Trigonal Ta4NbTiC3 from first principles

Ta4NbTiC3 was modelled from Ta4NbMoC3 (P3m1; itself made from Ta2C by substitution) by replacing Mo by Ti.

The geometry is from r2SCAN (500 eV cutoff) under symmetry constraints. Values from PBEsol, the machine-learned potential MACE-MPA-0 and the hybrid HISS follow a separate relaxation.

Computing times, on virtual CPUs of a shared Intel Xeon server
Method | k-points | One run
r2SCAN | 12×12×2 | 3 min on 1 CPU
PBEsol | 12×12×2 | 85 s on 1 CPU
r2SCAN+SOC | 12×12×2 | 3.5 min on 2 CPUs
HSE06 | 11×11×2 | 2.2 min on 6 CPUs
HISS | 11×11×2 | 2.8 min on 4 CPUs
MACE-MPA-0 | n/a | under 1 s on 1 CPU
One run is the wall time to compute the 9-atom cell from scratch, at fixed geometry with those k-points, plus any analysis of its bands, orbitals and charges, which differs between methods.

In a related crystal, the density of states at E_F still moved on a denser k-mesh. The formation energy's elemental references include diamond-cubic C. HISS tends to make a metal's bands too wide and its moments too large, so a GGA is often nearer to measurement. HISS is a doubly range-separated hybrid on PBE, with exact exchange only at middle range. The density of states is a broadened average over interpolated bands, and can be 20% or more from the value at the Fermi level itself. A review of the runs doubts the density of states, as the k-mesh, or the interpolation on it, may be too coarse.

The crystal is trigonal (P3m1). Its primitive cell in POSCAR format:
Ta4NbTiC3
1.0
3.1015 0 0
-1.5508 2.686 0
0 0 14.8259
C Nb Ti Ta
3 1 1 4
Direct
0 0 0.9994
0 0 0.333
0 0 0.6658
0.3333 0.6667 0.4191
0.6667 0.3333 0.5848
0.3333 0.6667 0.0842
0.6667 0.3333 0.2493
0.3333 0.6667 0.7498
0.6667 0.3333 0.9145

Formation energy (eV/atom): r2SCAN gives −0.718, PBEsol gives −0.647, MACE-MPA-0 gives −0.622
Volume per atom (Å³): r2SCAN gives 13.72, PBEsol gives 13.49, MACE-MPA-0 gives 13.73, HISS gives 13.51
Bulk modulus (GPa): MACE-MPA-0 gives 249
Density of states at E_F (states/eV per atom): r2SCAN gives 0.41, PBEsol gives 0.46, HISS gives 0.34
Highest phonon at Γ (cm⁻¹): PBEsol gives 669, MACE-MPA-0 gives 580

It has no band gap in r2SCAN, and the states at the Fermi level are mainly Ta d, Ti d and Nb d. It has none in HSE06 or HISS either.

At 0 K, PBEsol finds an imaginary vibration in a supercell of 450 atoms, which may only come from too few k-points.